Monoclinic Sc2VSi2 from first principles

The starting structure is that of Sc2FeSi2 (C2/m), with Fe replaced by V.

Method
VASP relaxed the atoms and the lattice in PBE, with PBE PAW potentials (Si, Sc_sv, V_pv), a 520 eV cutoff, Gaussian smearing of 0.1 eV and 8×8×3 k-points along the computed cell's own vectors. The spins are collinear and spin–orbit coupling is left out, so no moment has an orbital part. An atom's moment is the part within a sphere round it, so the atoms' moments needn't add up to the cell's.

Computing times, on virtual CPUs of a shared Intel Xeon server
Method | k-points | Work | Runs | Total CPU time
PBE (VASP) | 8×8×3 | 1 cell of 10 atoms, relaxed | 6 | 4 h
A total includes any relaxation, mostly from another method's geometry, and further runs for band edges, spin states, other properties or references, whose cells and meshes can differ.

The PBE formation energy is against the pure elements, each relaxed by the same method, and has no fitted corrections. In a test on known compounds, such values lay typically 0.05 eV per atom from measured enthalpies, and over 0.18 in one case of ten. It doesn't show whether the crystal is stable against other compounds.

Structure
The crystal is monoclinic (C2/m). Its 10-atom cell in POSCAR format:
Sc2VSi2
1.0
5.4846 -1.9108 0.0824
5.4846 1.9108 0.0824
-4.8948 0 8.3633
Si Sc V
4 4 2
Direct
0.4951 0.4951 0.1209
0.375 0.375 0.434
0.5049 0.5049 0.8791
0.625 0.625 0.566
0.8173 0.8173 0.8913
0.0149 0.0149 0.6824
0.1827 0.1827 0.1087
0.9851 0.9851 0.3176
0.7248 0.7248 0.3856
0.2752 0.2752 0.6144

Spin moments in μB, in the same order of atoms:
PBE: 0.00 0.00 0.00 0.00 0.00 0.00 0.00 0.00 0.00 0.00

Results
Net spin moment of the 10-atom cell: PBE gives 0.00 μB
Formation energy: PBE gives −0.648 eV/atom
Volume: PBE gives 17.68 Å³ per atom

In PBE the state given has no atom with a moment of 0.1 μB or more, and no gap or one of under 0.1 eV. Its spins started with sizes of 2.5 μB on V. The crystal was first relaxed from a start with parallel spins, and two other patterns of signs were then tried at that geometry. Both ended with much the same moments as the first. An order that wasn't tried may lie lower. The relaxation kept the symmetry of the atoms and their starting spins. Any distortions of under 0.02 Å were then averaged out.